Relaxed structures: BiSF

Films of BiSF with (11-20) faces were cut to different thicknesses. Each has the bulk's composition, and bare surfaces. Indices refer to the conventional cell of the ordered crystal (P63mc). The in-plane lattice was held at the bulk's, and all atoms relaxed.

BiSF (P63mc), relaxed in HSE06:
{"group": "P6_3mc", "cell": {"a": 4.012, "c": 9.546}, "sites": [["Bi", "2b", "1/3", "2/3", 0.0017], ["F", "2a", 0, 0, 0.4159], ["S", "2b", "1/3", "2/3", 0.6531]]}

BiSF (P63mc), relaxed in r2SCAN+rVV10:
{"group": "P6_3mc", "cell": {"a": 4.035, "c": 9.068}, "sites": [["Bi", "2b", "1/3", "2/3", 0.9986], ["F", "2a", 0, 0, 0.4132], ["S", "2b", "1/3", "2/3", 0.659]]}

The (11-20) surface of BiSF (P63mc), 4.0 Å film, relaxed in HSE06:
12
Lattice="9.5511 0 0 0 6.943 0 0 0 15.016" pbc="T T F"
F 5.587 3.387 6.493
F 0.812 3.556 6.493
S 3.297 1.069 6.605
S 8.072 5.874 6.605
Bi 9.543 1.045 6.873
Bi 4.767 5.898 6.873
Bi 4.767 2.426 8.143
Bi 9.543 4.517 8.143
S 8.072 2.403 8.411
S 3.297 4.54 8.411
F 0.812 0.084 8.523
F 5.587 6.859 8.523

The (11-20) surface of BiSF (P63mc), 4.0 Å film, relaxed in PBEsol:
12
Lattice="9.0438 0 0 0 6.9836 0 0 0 15.016" pbc="T T F"
F 5.269 3.419 6.407
F 0.747 3.565 6.407
S 3.087 1.003 6.507
S 7.609 5.98 6.507
Bi 0.048 1.129 6.92
Bi 4.57 5.854 6.92
Bi 4.57 2.363 8.096
Bi 0.048 4.621 8.096
S 7.609 2.489 8.509
S 3.087 4.495 8.509
F 0.747 0.073 8.609
F 5.269 6.911 8.609

The (11-20) surface of BiSF (P63mc), 4.0 Å film, relaxed in r2SCAN:
12
Lattice="9.2223 0 0 0 7.001 0 0 0 15.016" pbc="T T F"
S 3.164 1.1 6.537
F 5.409 3.442 6.517
F 0.798 3.559 6.517
S 7.775 5.901 6.537
Bi 9.22 1.073 6.855
Bi 4.608 5.928 6.855
Bi 4.608 2.428 8.161
Bi 9.22 4.573 8.161
F 0.798 0.059 8.499
S 7.775 2.4 8.479
S 3.164 4.601 8.479
F 5.409 6.942 8.499

The (11-20) surface of BiSF (P63mc), 4.0 Å film, relaxed in r2SCAN+rVV10:
12
Lattice="9.0651 0 0 0 6.9887 0 0 0 15.016" pbc="T T F"
S 3.103 1.098 6.507
F 5.325 3.426 6.535
F 0.793 3.562 6.535
S 7.635 5.891 6.507
Bi 9.061 1.096 6.841
Bi 4.529 5.893 6.841
Bi 4.529 2.399 8.175
Bi 9.061 4.59 8.175
F 0.793 0.068 8.481
S 7.635 2.396 8.509
S 3.103 4.592 8.509
F 5.325 6.921 8.481

The (11-20) surface of BiSF (P63mc), 6.0 Å film, relaxed in HSE06:
18
Lattice="9.5511 0 0 0 6.943 0 0 0 17.0321" pbc="T T F"
F 0.654 3.477 6.276
F 5.429 3.466 6.276
S 2.991 1.322 6.571
Bi 0.464 1.413 6.555
Bi 5.24 5.53 6.555
S 7.767 5.621 6.571
F 0.751 0.084 8.516
Bi 4.418 2.169 8.516
S 8.466 2.227 8.516
S 3.69 4.716 8.516
Bi 9.194 4.774 8.516
F 5.527 6.859 8.516
S 2.991 1.322 10.461
Bi 0.464 1.413 10.478
Bi 5.24 5.53 10.478
S 7.767 5.621 10.461
F 0.654 3.477 10.756
F 5.429 3.466 10.756

The (11-20) surface of BiSF (P63mc), 6.0 Å film, relaxed in PBEsol:
18
Lattice="9.0438 0 0 0 6.9836 0 0 0 17.0321" pbc="T T F"
F 0.705 3.502 6.413
F 5.227 3.481 6.413
S 2.901 1.19 6.555
Bi 0.339 1.404 6.567
Bi 4.861 5.579 6.567
S 7.423 5.794 6.555
F 0.692 0.146 8.516
Bi 4.282 2.197 8.516
S 7.826 2.307 8.516
S 3.304 4.677 8.516
Bi 8.804 4.787 8.516
F 5.214 6.838 8.516
S 2.901 1.19 10.477
Bi 0.339 1.404 10.465
Bi 4.861 5.579 10.465
S 7.423 5.794 10.477
F 0.705 3.502 10.619
F 5.227 3.481 10.619

The (11-20) surface of BiSF (P63mc), 6.0 Å film, relaxed in r2SCAN:
18
Lattice="9.2223 0 0 0 7.001 0 0 0 17.0321" pbc="T T F"
F 5.343 3.446 6.377
F 0.731 3.555 6.377
S 2.916 1.234 6.554
Bi 0.377 1.48 6.551
Bi 4.988 5.521 6.551
S 7.528 5.767 6.554
F 0.666 0.189 8.516
Bi 4.34 2.14 8.516
S 8.045 2.358 8.516
S 3.434 4.643 8.516
Bi 8.951 4.861 8.516
F 5.277 6.812 8.516
S 2.916 1.234 10.478
Bi 0.377 1.48 10.481
Bi 4.988 5.521 10.481
S 7.528 5.767 10.478
F 5.343 3.446 10.655
F 0.731 3.555 10.655

The (11-20) surface of BiSF (P63mc), 6.0 Å film, relaxed in r2SCAN+rVV10:
18
Lattice="9.0651 0 0 0 6.9887 0 0 0 17.0321" pbc="T T F"
F 5.292 3.426 6.422
F 0.759 3.562 6.422
S 2.879 1.187 6.55
S 7.411 5.801 6.55
Bi 0.338 1.49 6.553
Bi 4.87 5.499 6.553
F 0.641 0.227 8.516
Bi 4.293 2.121 8.516
S 7.855 2.391 8.516
S 3.322 4.598 8.516
Bi 8.826 4.868 8.516
F 5.173 6.761 8.516
S 2.879 1.187 10.482
Bi 0.338 1.49 10.479
Bi 4.87 5.499 10.479
S 7.411 5.801 10.482
F 5.292 3.426 10.61
F 0.759 3.562 10.61

The (11-20) surface of BiSF (P63mc), 8.1 Å film, relaxed in HSE06:
24
Lattice="9.5511 0 0 0 6.943 0 0 0 19.0481" pbc="T T F"
S 3.295 1.078 6.486
F 0.769 3.452 6.482
F 5.545 3.491 6.482
S 8.071 5.865 6.486
Bi 0.002 1.054 6.693
Bi 4.777 5.889 6.693
Bi 4.722 2.406 8.151
Bi 9.497 4.537 8.151
F 0.863 0.115 8.365
S 8.101 2.305 8.393
S 3.325 4.638 8.393
F 5.639 6.828 8.365
S 3.325 1.167 10.655
F 5.639 3.357 10.683
F 0.863 3.586 10.683
S 8.101 5.776 10.655
Bi 9.497 1.065 10.897
Bi 4.722 5.878 10.897
Bi 4.777 2.418 12.355
Bi 0.002 4.525 12.355
F 5.545 0.02 12.566
S 8.071 2.394 12.562
S 3.295 4.549 12.562
F 0.769 6.923 12.566

The (11-20) surface of BiSF (P63mc), 8.1 Å film, relaxed in PBEsol:
24
Lattice="9.0438 0 0 0 6.9836 0 0 0 19.0481" pbc="T T F"
S 3.035 1.066 6.482
F 0.702 3.407 6.487
F 5.224 3.576 6.487
S 7.557 5.917 6.482
Bi 0.148 1.145 6.72
Bi 4.67 5.838 6.72
Bi 4.448 2.351 8.242
Bi 8.97 4.633 8.242
F 0.826 0.084 8.472
S 7.65 2.301 8.509
S 3.128 4.682 8.509
F 5.348 6.9 8.472
S 3.128 1.191 10.539
S 7.65 5.793 10.539
F 5.348 3.408 10.576
F 0.826 3.576 10.576
Bi 8.97 1.141 10.806
Bi 4.448 5.843 10.806
Bi 4.67 2.346 12.328
Bi 0.148 4.637 12.328
F 5.224 0.085 12.561
S 7.557 2.425 12.567
S 3.035 4.558 12.567
F 0.702 6.899 12.561

The (11-20) surface of BiSF (P63mc), 8.1 Å film, relaxed in r2SCAN:
24
Lattice="9.2223 0 0 0 7.001 0 0 0 19.0481" pbc="T T F"
S 3.14 1.083 6.458
F 0.741 3.437 6.497
F 5.352 3.564 6.497
S 7.751 5.918 6.458
Bi 0.076 1.106 6.698
Bi 4.687 5.895 6.698
Bi 4.549 2.394 8.19
Bi 9.161 4.607 8.19
F 0.834 0.102 8.412
F 5.445 6.899 8.412
S 7.8 2.313 8.453
S 3.189 4.688 8.453
S 3.189 1.188 10.596
F 5.445 3.399 10.636
F 0.834 3.602 10.636
S 7.8 5.813 10.596
Bi 9.161 1.107 10.858
Bi 4.549 5.894 10.858
Bi 4.687 2.394 12.35
Bi 0.076 4.607 12.35
F 5.352 0.063 12.551
S 7.751 2.418 12.59
S 3.14 4.583 12.59
F 0.741 6.938 12.551

The (11-20) surface of BiSF (P63mc), 8.1 Å film, relaxed in r2SCAN+rVV10:
24
Lattice="9.0651 0 0 0 6.9887 0 0 0 19.0481" pbc="T T F"
S 3.058 1.082 6.464
F 0.735 3.423 6.514
F 5.267 3.566 6.514
S 7.591 5.906 6.464
Bi 0.114 1.143 6.696
Bi 4.647 5.846 6.696
Bi 4.464 2.36 8.226
Bi 8.997 4.629 8.226
F 0.817 0.105 8.428
F 5.349 6.883 8.428
S 7.66 2.311 8.483
S 3.128 4.677 8.483
S 3.128 1.183 10.565
F 5.349 3.389 10.62
F 0.817 3.6 10.62
S 7.66 5.806 10.565
Bi 8.997 1.134 10.822
Bi 4.464 5.854 10.822
Bi 4.647 2.351 12.352
Bi 0.114 4.637 12.352
F 5.267 0.071 12.534
F 0.735 6.918 12.534
S 7.591 2.412 12.584
S 3.058 4.577 12.584
